Relaxed structures: RuRhAl2

The outermost plane of Al on both faces of a (110) film of RuRhAl2 was replaced by Si, Ti or Ge. The film has 20 atoms in its cell. They relaxed, at the in-plane lattice that an earlier step gave it.

A (110) film of RuRhAl2, about 10 Å thick, relaxed in PBEsol:
20
Lattice="5.9511 0 0 0 4.2015 0 0 0 21.403" pbc="T T F"
Ru 0 0 6.521
Al 1.492 2.101 6.497
Al 4.459 2.101 6.497
Rh 2.976 0 6.588
Al 1.458 0 8.598
Al 4.493 0 8.598
Ru 0 2.101 8.597
Rh 2.976 2.101 8.644
Ru 0 0 10.702
Rh 2.976 0 10.702
Al 1.446 2.101 10.702
Al 4.505 2.101 10.702
Al 1.458 0 12.806
Al 4.493 0 12.806
Ru 0 2.101 12.806
Rh 2.976 2.101 12.759
Rh 2.976 0 14.815
Ru 0 0 14.882
Al 1.492 2.101 14.906
Al 4.459 2.101 14.906

A (110) film of RuRhAl2, about 10 Å thick, with Si for the outermost Al, relaxed in PBEsol:
20
Lattice="5.9511 0 0 0 4.2015 0 0 0 21.4082" pbc="T T F"
Ru 0 0 6.512
Rh 2.976 0 6.603
Si 1.439 2.101 6.592
Si 4.512 2.101 6.592
Al 1.45 0 8.614
Al 4.501 0 8.614
Ru 0 2.101 8.562
Rh 2.976 2.101 8.595
Ru 0 0 10.704
Rh 2.976 0 10.704
Al 1.446 2.101 10.704
Al 4.505 2.101 10.704
Al 1.45 0 12.794
Al 4.501 0 12.794
Ru 0 2.101 12.846
Rh 2.976 2.101 12.813
Rh 2.976 0 14.805
Si 1.439 2.101 14.817
Si 4.512 2.101 14.817
Ru 0 0 14.896

A (110) film of RuRhAl2, about 10 Å thick, with Ti for the outermost Al, relaxed in PBEsol:
20
Lattice="5.9511 0 0 0 4.2015 0 0 0 21.4082" pbc="T T F"
Ru 0 0 6.491
Ti 1.45 2.101 6.451
Ti 4.501 2.101 6.451
Rh 2.976 0 6.583
Ru 0 2.101 8.527
Al 1.468 0 8.607
Al 4.483 0 8.607
Rh 2.976 2.101 8.613
Ru 0 0 10.704
Rh 2.976 0 10.704
Al 1.455 2.101 10.704
Al 4.496 2.101 10.704
Al 1.468 0 12.801
Al 4.483 0 12.801
Rh 2.976 2.101 12.795
Ru 0 2.101 12.881
Rh 2.976 0 14.825
Ru 0 0 14.917
Ti 1.45 2.101 14.957
Ti 4.501 2.101 14.957

A (110) film of RuRhAl2, about 10 Å thick, with Ge for the outermost Al, relaxed in PBEsol:
20
Lattice="5.9511 0 0 0 4.2015 0 0 0 21.4082" pbc="T T F"
Ru 0 0 6.496
Ge 1.466 2.101 6.451
Ge 4.485 2.101 6.451
Rh 2.976 0 6.612
Al 1.448 0 8.623
Al 4.503 0 8.623
Ru 0 2.101 8.56
Rh 2.976 2.101 8.629
Ru 0 0 10.704
Rh 2.976 0 10.704
Al 1.439 2.101 10.704
Al 4.512 2.101 10.704
Al 1.448 0 12.785
Al 4.503 0 12.785
Ru 0 2.101 12.848
Rh 2.976 2.101 12.779
Rh 2.976 0 14.796
Ru 0 0 14.912
Ge 1.466 2.101 14.957
Ge 4.485 2.101 14.957
